Monoclinic NiMo3Al2B4 from first principles

This crystal was modelled from Fe2AlB2 (Cmmm) by replacing Fe by Ni, then replacing 75% of the Ni by Mo in an ordered pattern.

We optimised the atoms and lattice with plane-wave r2SCAN in VASP, keeping the symmetry. We then ran RPA@r2SCAN (VASP) on the result. For comparison we relaxed it with the machine-learned potential SevenNet-l3i5.

Computing times, on virtual CPUs of a shared Intel Xeon server
Method | k-points | One run
r2SCAN (VASP) | 8×8×6 | not given
r2SCAN (GPAW) | 8×8×6 | 5.3 min on 8 CPUs
RPA@r2SCAN (VASP) | n/a | not given
SevenNet-l3i5 | n/a | 1 s on 1 CPU
One run is the wall time to compute the 10-atom cell from scratch, at fixed geometry with those k-points, plus any analysis of its bands, orbitals and charges, which differs between methods. The RPA's time for a cell covers about twenty starts of its program, on the primitive cell and several k-meshes, which count as one run.

The properties listed below are for a state with no moment on Ni. The RPA's numerical error is about 5 meV per atom in a crystal with a clear gap and 15 in one without, or at times three times that, so it doesn't resolve smaller differences. Its formation energies count from magnetic elements whose own energies can be 0.1 to 0.2 eV per atom off. The density of states is a broadened average over interpolated bands, and can be 20% or more from the value at the Fermi level itself.

The crystal is monoclinic (Cm). Its primitive cell in POSCAR format:
NiMo3Al2B4
1.0
-3.0001 -0.0023 -3.1511
3.0001 0.0023 -3.1511
-1.5039 -5.7036 0
B Al Mo Ni
4 2 3 1
Direct
0.898 0.6043 0.4115
0.3957 0.102 0.4115
0.6059 0.8938 0.5816
0.1062 0.3941 0.5816
0.4926 0.9972 0.0038
0.0028 0.5074 0.0038
0.5727 0.4273 0.72
0.0734 0.9266 0.704
0.4343 0.5657 0.2878
0.9184 0.0816 0.2943

At 0 K, SevenNet-l3i5 finds no imaginary vibration in a supercell of 80 atoms. Its r2SCAN energy of mixing from Ni2AlB2 and Mo2AlB2 in the Cmmm structure is +76 meV/atom. In RPA@r2SCAN (VASP), at the r2SCAN geometry, this crystal's energy of mixing from Ni2AlB2 and Mo2AlB2 in the Cmmm structure is 67.1 meV/atom.

Method | Formation energy (eV/atom) | Volume per atom (Å³) | Bulk modulus (GPa) | Density of states within 0.4 eV of E_F (states/eV per atom)
r2SCAN | −0.342 | 10.78 | n/a | 0.48
RPA@r2SCAN | −0.306 | n/a | n/a | n/a
SevenNet-l3i5 | −0.437 | 10.82 | 232 | n/a

It has no band gap in r2SCAN, and the states at the Fermi level are mainly Mo d and Ni d.